Tetragonal MoNiGa from first principles

This crystal was derived from TaNiGa (I4mm) by replacing Ta by Mo.

Method
We optimised the atoms and lattice with plane-wave r2SCAN, keeping the symmetry. For comparison we relaxed it with the hybrid HSE06.

Computing times, on virtual CPUs of a shared AMD EPYC server
Method | k-points | One run
r2SCAN | 13×13×13 | 44 s on 1 CPU
r2SCAN+rVV10 | 13×13×13 | 33 s on 1 CPU
HSE06 | 11×11×11 | 52 s on 4 CPUs
One run is the wall time to compute the 3-atom cell from scratch, at fixed geometry with those k-points, plus any analysis of its bands, orbitals and charges, which differs between methods.

The properties listed below are for a state with no moment on Ni. The plasma energy is the unscreened one, from the bands' slopes on the Fermi surface, which was sampled on a fine grid of its own, and not on the k-mesh. It is not the plasmon's energy, which is shifted by transitions between bands. Among metals that have been measured, Drude fits to optical data mostly come within 10% of such values for simple and noble metals. They are up to about 40% lower for transition metals and their compounds, and lower still for strongly correlated ones. The mean over directions is a root mean square. The product ρλ of resistivity and mean free path follows from the Fermi surface alone, which was sampled on a fine grid of its own, and not on the k-mesh. It assumes one mean free path λ for all electrons, and gives neither ρ nor λ by itself. The smaller it is, the less resistivity a thin film's or wire's surfaces add. As a guide to real films it is rough: among metals that have been measured, fits to resistivity against thickness match it for some, and are larger for most, at times tenfold. The mean over directions is a harmonic one. HSE06 tends to make a metal's bands too wide and its moments too large, so a GGA is often nearer to measurement.

Structure
The crystal is tetragonal (I4mm). Its primitive cell in fractional coordinates:
a, b, c = 2.771, 2.771, 5.516 Å; α, β, γ = 104.55°, 75.45°, 90°
Ni 0.3322 0.6678 0.3356
Ga 0.6861 0.3139 0.6278
Mo 0.997 0.003 0.0061

Properties
Property | Method and value
Formation energy (eV/atom) | r2SCAN gives −0.140, HSE06 gives −0.130
Volume per atom (Å³) | r2SCAN gives 13.19, HSE06 gives 13.14
Drude plasma energy (mean over directions), in eV | r2SCAN gives 5.00
Resistivity times mean free path, ρλ (mean over directions), in 10⁻¹⁶ Ω m² | r2SCAN gives 9.6

It has no band gap in r2SCAN, and the states at the Fermi level are mainly Mo d and Ni d. It has none in HSE06 either.

Stability
At 0 K, r2SCAN finds no imaginary vibration at the zone centre.